Relaxed structures: MgRh3B

One point defect at a time was put into MgRh3B: B vacancy; B-on-Rh antisite; B interstitial. The perfect cell has 35 atoms. Its lattice was held, and the atoms relaxed.

MgRh3B (Pm-3m), relaxed in PBEsol:
{"group": "Pm-3m", "cell": {"a": 4.055}, "sites": [["B", "1b", 0.5, 0.5, 0.5], ["Mg", "1a", 0, 0, 0], ["Rh", "3c", 0, 0.5, 0.5]]}

A neutral B vacancy in MgRh3B (Pm-3m), 35-atom cell, relaxed in r2SCAN:
{"group": "R-3", "cell": {"a": 15.232, "c": 7.051}, "sites": [["B", "18f", 0.0417, 0.8128, 0.6836], ["Mg", "3b", 0, 0, 0.5], ["Mg", "18f", 0.048, 0.809, 0.1672], ["Rh", "9d", 0, 0.5, 0.5], ["Rh", "18f", 0.02, 0.4037, 0.8274], ["Rh", "18f", 0.0221, 0.9106, 0.8439], ["Rh", "18f", 0.0724, 0.2136, 0.5024]]}

A neutral B vacancy in MgRh3B (Pm-3m), 35-atom cell, relaxed in PBEsol:
{"group": "R-3", "cell": {"a": 15.172, "c": 7.023}, "sites": [["B", "18f", 0.042, 0.8127, 0.683], ["Mg", "3b", 0, 0, 0.5], ["Mg", "18f", 0.048, 0.8092, 0.1671], ["Rh", "9d", 0, 0.5, 0.5], ["Rh", "18f", 0.02, 0.4036, 0.8273], ["Rh", "18f", 0.0221, 0.9107, 0.8439], ["Rh", "18f", 0.0724, 0.2135, 0.5024]]}

A neutral B-on-Rh antisite in MgRh3B (Pm-3m), 35-atom cell, relaxed in r2SCAN:
35
Lattice="4.0709 -4.0709 -4.0709 -4.0709 0 -8.1418 0 8.1418 -4.0709" pbc="T T T"
Rh -0.097 2.053 -14.226
Rh -1.869 6.146 -12.364
Mg 0 -0.023 -12.28
Rh -2.039 2.027 -12.179
Mg -0.024 4.009 -12.235
B -0.955 -2.275 -10.459
B 0.91 -2.321 -10.393
B -2.134 6.127 -10.322
Rh -1.823 -0.129 -10.155
B 2.239 1.869 -10.221
Rh 0.072 2.045 -10.223
Rh 2.035 4.015 -10.202
Rh -2.042 4.052 -10.193
Rh -0.041 6.046 -10.209
Rh 1.802 -0.15 -10.121
B -1.987 1.931 -10.095
B -0.029 -1.322 -9.434
Rh 1.799 -2.022 -8.241
Mg -4.037 0.017 -8.15
Rh 2.074 2.102 -8.159
Mg -0.044 4.066 -8.155
Rh -2.033 6.094 -8.187
Rh -1.995 2.039 -8.054
Mg 0.051 0.306 -7.855
B 2.025 -2.07 -6.158
Rh -2.005 0.03 -6.096
Rh 2.027 0.007 -6.056
B 1.798 2.085 -6.099
Rh 1.931 4.139 -6.117
Rh 0.181 6.151 -6.087
Rh -0.228 2.117 -5.981
Rh 1.967 -2.079 -4.059
Mg -0.003 -0.003 -4.053
Mg -0.041 4.103 -4.014
Rh 0.008 2.021 -2.042

A neutral B-on-Rh antisite in MgRh3B (Pm-3m), 35-atom cell, relaxed in PBEsol:
35
Lattice="4.0548 -4.0548 -4.0548 -4.0548 0 -8.1096 0 8.1096 -4.0548" pbc="T T T"
Rh -0.096 2.041 -14.17
Rh -1.867 6.12 -12.315
Mg -0.001 -0.035 -12.224
Mg -0.025 3.999 -12.196
Rh -2.03 2.015 -12.133
B -0.956 -2.259 -10.409
B 0.91 -2.302 -10.346
B -2.122 6.103 -10.276
B 2.224 1.868 -10.18
Rh 0.071 2.03 -10.185
Rh -2.035 4.033 -10.156
Rh 2.027 3.997 -10.164
Rh -0.04 6.024 -10.177
Rh -1.823 -0.129 -10.115
Rh 1.799 -0.149 -10.081
B -1.981 1.927 -10.057
B -0.03 -1.317 -9.379
Rh 1.798 -2.013 -8.209
Rh -2.029 6.068 -8.158
Mg -4.016 0.017 -8.114
Rh 2.067 2.096 -8.127
Mg -0.047 4.05 -8.117
Rh -1.989 2.033 -8.023
Mg 0.052 0.309 -7.826
B 2.016 -2.062 -6.133
Rh -1.996 0.033 -6.07
B 1.797 2.073 -6.076
Rh 1.926 4.12 -6.094
Rh 0.183 6.127 -6.066
Rh 2.022 0.005 -6.032
Rh -0.228 2.109 -5.956
Rh 1.959 -2.073 -4.045
Mg -0.003 -0.003 -4.038
Mg -0.042 4.087 -4.006
Rh 0.008 2.01 -2.035

A neutral B interstitial in MgRh3B (Pm-3m), 35-atom cell, relaxed in r2SCAN:
36
Lattice="4.0709 -4.0709 -4.0709 -4.0709 0 -8.1418 0 8.1418 -4.0709" pbc="T T T"
Rh 0.008 2.093 -14.204
Mg 0.008 -4.068 -12.196
Mg -0.016 -0.011 -12.239
Mg 0.016 4.082 -12.186
Rh -2.03 6.126 -12.208
B -2.008 -1.995 -10.178
Rh 0 -2.035 -10.177
Rh -2.069 0.007 -10.183
B -2.044 2.045 -10.174
Rh -0.008 1.978 -10.222
B 1.994 2.066 -10.179
Rh -2.035 4.071 -10.177
Rh 2.079 4.072 -10.208
B -2.027 6.097 -10.18
Mg 0.023 4.054 -8.454
Mg -0.008 -0.003 -8.158
Rh -2.02 6.11 -8.151
Rh 2.041 -2.037 -8.138
Rh -2.041 2.016 -8.146
Rh 2.035 2.035 -8.142
Rh 0.005 -2.012 -6.14
B 2.035 -2.035 -6.106
Rh -2.002 -0.007 -6.101
Rh 1.992 -0.001 -6.075
B -2.063 1.995 -6.106
B 2.077 2.005 -6.104
Rh 0.002 2.075 -6.112
Rh -2.005 4.063 -6.119
B 0 4.071 -6.106
Rh 2.005 4.079 -6.093
Rh -0.002 6.066 -6.101
Rh 2.03 -2.034 -4.075
Mg 0 0 -4.071
Rh 2.02 2.032 -4.061
Mg -0.023 4.088 -3.759
Rh -0.005 2.012 -2.001

A neutral B interstitial in MgRh3B (Pm-3m), 35-atom cell, relaxed in PBEsol:
36
Lattice="4.0548 -4.0548 -4.0548 -4.0548 0 -8.1096 0 8.1096 -4.0548" pbc="T T T"
Rh 0.009 2.083 -14.146
Mg -0.015 -0.011 -12.189
Rh -2.023 6.1 -12.16
Mg 0.007 -4.053 -12.148
Mg 0.015 4.066 -12.139
Rh -0.009 1.972 -10.183
Rh 2.07 4.056 -10.169
B -2.002 -1.99 -10.137
Rh 0 -2.027 -10.137
Rh -2.059 0.007 -10.143
B -2.036 2.037 -10.134
B 1.988 2.056 -10.139
Rh -2.027 4.055 -10.137
B -2.018 6.073 -10.14
Mg 0.022 4.039 -8.411
Rh 2.033 -2.027 -8.106
Mg -0.007 -0.002 -8.126
Rh -2.031 2.01 -8.114
Rh 2.027 2.027 -8.11
Rh -2.012 6.084 -8.118
Rh 0.005 -2.003 -6.117
B 2.027 -2.027 -6.082
Rh -1.996 -0.007 -6.076
Rh 1.985 -0.001 -6.05
B -2.053 1.99 -6.082
B 2.067 1.999 -6.081
Rh 0.003 2.059 -6.087
Rh -2.003 4.048 -6.095
B 0 4.055 -6.082
Rh 2.003 4.062 -6.069
Rh -0.003 6.051 -6.077
Rh 2.022 -2.027 -4.058
Mg 0 0 -4.055
Rh 2.012 2.025 -4.046
Mg -0.022 4.071 -3.753
Rh -0.005 2.003 -1.993
